Monoclinic ZnTeO4 from first principles

This crystal was derived from ZnWO4 (P2/c) by replacing W by Te.

How was it computed?
VASP relaxed the cell in PBE, with PBE PAW potentials (O, Zn, Te), a 520 eV cutoff, Gaussian smearing of 0.1 eV. That geometry also served for the hybrid HSE06@PBE (GPAW). A copy was also relaxed with the machine-learned potential CHGNet 0.3.0.

Computing times, on virtual CPUs of a shared server
Method | k-points | One run
PBE (VASP) | 6×5×6 | not given
HSE06@PBE (GPAW) | 4×3×3 | 3.7 min on 4 CPUs
CHGNet 0.3.0 | n/a | under 1 s on 1 CPU
One run is the wall time to compute the 12-atom cell from scratch, at fixed geometry with those k-points, plus any analysis of its bands, orbitals and charges, which differs between methods.

Spin-orbit coupling is left out of the properties listed below, though the crystal holds Te.

Where are the atoms?
The crystal is monoclinic, P2/c (No. 13), with a = 4.780 Å, b = 5.767 Å, c = 5.120 Å, β = 95.0°. Its sites are O 4g (0.218, 0.103, 0.441), 4g (0.260, 0.624, 0.408); Zn 2f (1/2, 0.346, 1/4); Te 2e (0, 0.162, 3/4). Zn has 6 O at 2.01 to 2.23 Å; Te has 6 O at 1.88 to 2.05 Å.

What does the calculation predict?
Property | Method and value
Band gap (eV) | PBE gives 0.64, HSE06@PBE gives 2.32
Formation energy (eV/atom) | PBE gives −1.093
Volume per atom (Å³) | PBE gives 11.72, CHGNet 0.3.0 gives 11.63
Bulk modulus (GPa) | CHGNet 0.3.0 gives 98
Harmonic-mean electron mass (m_e) | PBE gives 0.215

In PBE the gap is indirect; the valence edge is mainly O p and Zn d; the conduction edge is mainly O p, Te s and O s.

What is known of its stability?
At 0 K, CHGNet 0.3.0 finds no imaginary vibration in a supercell of 48 atoms.